Crystal record: Cs3AgS (P63/mmc)

The starting structure is that of Cs3AuO (P6_3/mmc), with O replaced by S and Au replaced by Ag.

Method
We optimised the atoms and lattice with plane-wave r2SCAN in VASP, keeping the symmetry. We then ran the hybrid HSE06@PBE (GPAW) on the result.

Computing times, on virtual CPUs of a shared server
Method | k-points | One run
r2SCAN (VASP) | 3×3×3 | not given
r2SCAN (GPAW) | 3×3×3 | 6.5 min on 4 CPUs
HSE06@PBE (GPAW) | 2×2×2 | 2.1 min on 4 CPUs
One run is the wall time to compute the 10-atom cell from scratch, at fixed geometry with those k-points, plus any analysis of its bands, orbitals and charges, which differs between methods.

A machine-learned potential finds that this structure, once disturbed, distorts and gains at least 20 meV per atom. The HSE06@PBE k-mesh misses a band edge, which was reached by a step of 0.10 eV along the r2SCAN bands. The formation energy's elemental references include the S8 molecule.

Structure
The crystal is hexagonal (P63/mmc). Its primitive cell in JSON:
{"lattice_angstrom": [[8.5625, 0.0, 0.0], [-4.2813, 7.4154, 0.0], [0.0, 0.0, 8.5745]], "species": ["S", "S", "Ag", "Ag", "Cs", "Cs", "Cs", "Cs", "Cs", "Cs"], "fractional": [[0.0, 0.0, 0.0], [0.0, 0.0, 0.5], [0.6667, 0.3333, 0.25], [0.3333, 0.6667, 0.75], [0.1672, 0.3344, 0.25], [0.8328, 0.1672, 0.75], [0.3344, 0.1672, 0.75], [0.6656, 0.8328, 0.25], [0.1672, 0.8328, 0.25], [0.8328, 0.6656, 0.75]]}

Properties
Band gap (eV): r2SCAN gives 1.88, HSE06@PBE gives 2.31
Formation energy (eV/atom): r2SCAN gives −0.581
Volume per atom (Å³): r2SCAN gives 54.44
Harmonic-mean electron mass (m_e): r2SCAN gives 0.575

In r2SCAN the gap is indirect; the valence edge is mainly S p. The machine-learned potential SevenNet-l3i5 disagrees on the volume per atom, giving 58.69 Å³.

Stability
At 0 K, PBEsol in the program VASP finds a vibration that is very soft or unstable.